Relaxed structures: CdS

In CdS, one S atom in 16 was replaced by C, Si or Ge. All runs used one cell of 32 atoms, in which the atoms and the lattice relaxed.

C substituting for S in CdS (F-43m), 1 in 16, spin-polarized, relaxed in r2SCAN (VASP):
{"group": "I-43m", "cell": {"a": 11.691}, "sites": [["C", "2a", 0, 0, 0], ["Cd", "8c", 0.1121, 0.1121, 0.1121], ["Cd", "24g", 0.1253, 0.3736, 0.3736], ["S", "6b", 0, 0, 0.5], ["S", "24g", 0.0016, 0.2468, 0.2468]]}

C substituting for S in CdS (F-43m), 1 in 16, spin-polarized, relaxed in PBEsol (GPAW):
{"group": "I-43m", "cell": {"a": 11.54}, "sites": [["C", "2a", 0, 0, 0], ["Cd", "8c", 0.1105, 0.1105, 0.1105], ["Cd", "24g", 0.1258, 0.3736, 0.3736], ["S", "6b", 0, 0, 0.5], ["S", "24g", 0.0023, 0.2466, 0.2466]]}

Si substituting for S in CdS (F-43m), 1 in 16, spin-polarized, relaxed in r2SCAN (VASP):
{"group": "I-43m", "cell": {"a": 11.808}, "sites": [["Cd", "8c", 0.1269, 0.1269, 0.1269], ["Cd", "24g", 0.124, 0.124, 0.626], ["S", "6b", 0, 0, 0.5], ["S", "24g", 0.0003, 0.2515, 0.2515], ["Si", "2a", 0, 0, 0]]}

Si substituting for S in CdS (F-43m), 1 in 16, spin-polarized, relaxed in PBEsol (GPAW):
{"group": "I-43m", "cell": {"a": 11.665}, "sites": [["Cd", "8c", 0.1268, 0.1268, 0.1268], ["Cd", "24g", 0.124, 0.124, 0.6261], ["S", "6b", 0, 0, 0.5], ["S", "24g", 0.0004, 0.2515, 0.2515], ["Si", "2a", 0, 0, 0]]}

Ge substituting for S in CdS (F-43m), 1 in 16, spin-polarized, relaxed in r2SCAN (VASP):
{"group": "I-43m", "cell": {"a": 11.821}, "sites": [["Cd", "8c", 0.1291, 0.1291, 0.1291], ["Cd", "24g", 0.1238, 0.1238, 0.6259], ["Ge", "2a", 0, 0, 0], ["S", "6b", 0, 0, 0.5], ["S", "24g", 0, 0.2519, 0.7481]]}

Ge substituting for S in CdS (F-43m), 1 in 16, spin-polarized, relaxed in PBEsol (GPAW):
{"group": "I-43m", "cell": {"a": 11.678}, "sites": [["Cd", "8c", 0.129, 0.129, 0.129], ["Cd", "24g", 0.1238, 0.1238, 0.6259], ["Ge", "2a", 0, 0, 0], ["S", "6b", 0, 0, 0.5], ["S", "24g", 0, 0.2519, 0.2519]]}
